Orthorhombic K2LiFeO3 from first principles

The starting structure is Materials Project mp-756221.

Method
VASP relaxed the atoms and the lattice in PBE+U, with PBE PAW potentials (Li_sv, O, K_sv, Fe_pv), a 520 eV cutoff, Gaussian smearing of 0.05 eV, U = 5.3 eV on Fe d and 4×4×4 k-points along the computed cell's own vectors. r2SCAN was run once at that geometry, with no U, from the same starting spins. The spins are collinear and spin–orbit coupling is left out, so no moment has an orbital part. An atom's moment is the part within a sphere round it, so the atoms' moments needn't add up to the cell's. In a test, such moments on V to Ni lay typically 0.2 to 0.4 μB from measured ordered moments. In a test, a search of spin orders like the one below ended with antiparallel spins for three in four known antiferromagnets, and with parallel ones for seven in eight ferromagnets.

Computing times, on virtual CPUs of a shared server
Method | k-points | Work | Runs | Total CPU time
PBE+U (VASP) | 4×4×4 | 1 cell of 14 atoms, relaxed | 7 | 2.6 h
r2SCAN (VASP) | 4×4×4 | 1 cell of 14 atoms, fixed geometry | 1 | 18 min
A total includes any relaxation, mostly from another method's geometry, and further runs for band edges, spin states, other properties or references, whose cells and meshes can differ.

A machine-learned potential finds that the relaxed structure, once disturbed, distorts and gains about 28 meV per atom or more. The PBE+U formation energy is against the pure elements, each relaxed by the same method but with no U on Fe. It includes the fitted corrections of Wang et al. (2021) that the Materials Project uses: −0.687 eV for each O and −2.256 eV for each Fe. In a test on known compounds, such values lay typically 0.05 eV per atom from measured enthalpies, and over 0.18 in one case of ten. It doesn't show whether the crystal is stable against other compounds.

Results
Property | Method and value
Net spin moment of the 14-atom cell | PBE+U gives 0.00 μB, r2SCAN gives 0.00 μB
Formation energy | PBE+U gives −1.765 eV/atom
Volume | PBE+U gives 15.33 Å³ per atom

In PBE+U the state given has antiparallel spins that cancel, and a gap at the computed k-points. Its spins started with sizes of 5 μB on Fe. The crystal was first relaxed from a start with parallel spins, and two other patterns of signs were then tried at that geometry. The lower lay 139 meV per atom of Fe below the first state, so it was relaxed in its turn and is the one given. The first had parallel spins, with a net moment of 10.00 μB for this cell. An order that wasn't tried may lie lower. The relaxation kept the symmetry of the atoms and their starting spins. Any distortions of under 0.02 Å were then averaged out.

Structure
The crystal is orthorhombic (Cmme). Its 14-atom cell in extended XYZ format, in Å:
14
Lattice="3.027 -5.3437 0 3.027 5.3437 0 0 0 6.6352" pbc="T T T"
Li 1.513 0 3.318
Li 4.54 0 3.318
O 1.513 -2.672 0
O 1.513 2.672 0
O 3.027 4.277 4.448
O 3.027 -1.066 2.187
O 3.027 -4.277 2.187
O 3.027 1.066 4.448
K 1.513 0 0
K 4.54 0 0
K 3.027 -2.672 4.371
K 3.027 2.672 2.265
Fe 3.027 -2.672 1.183
Fe 3.027 2.672 5.452

Spin moments in μB, in the same order of atoms:
PBE+U: 0.00 0.00 0.00 0.00 −0.16 0.16 0.16 −0.16 0.00 0.00 0.00 0.00 4.09 −4.09
r2SCAN: 0.00 0.00 0.00 0.00 −0.22 0.22 0.22 −0.22 0.00 0.00 0.00 0.00 3.83 −3.83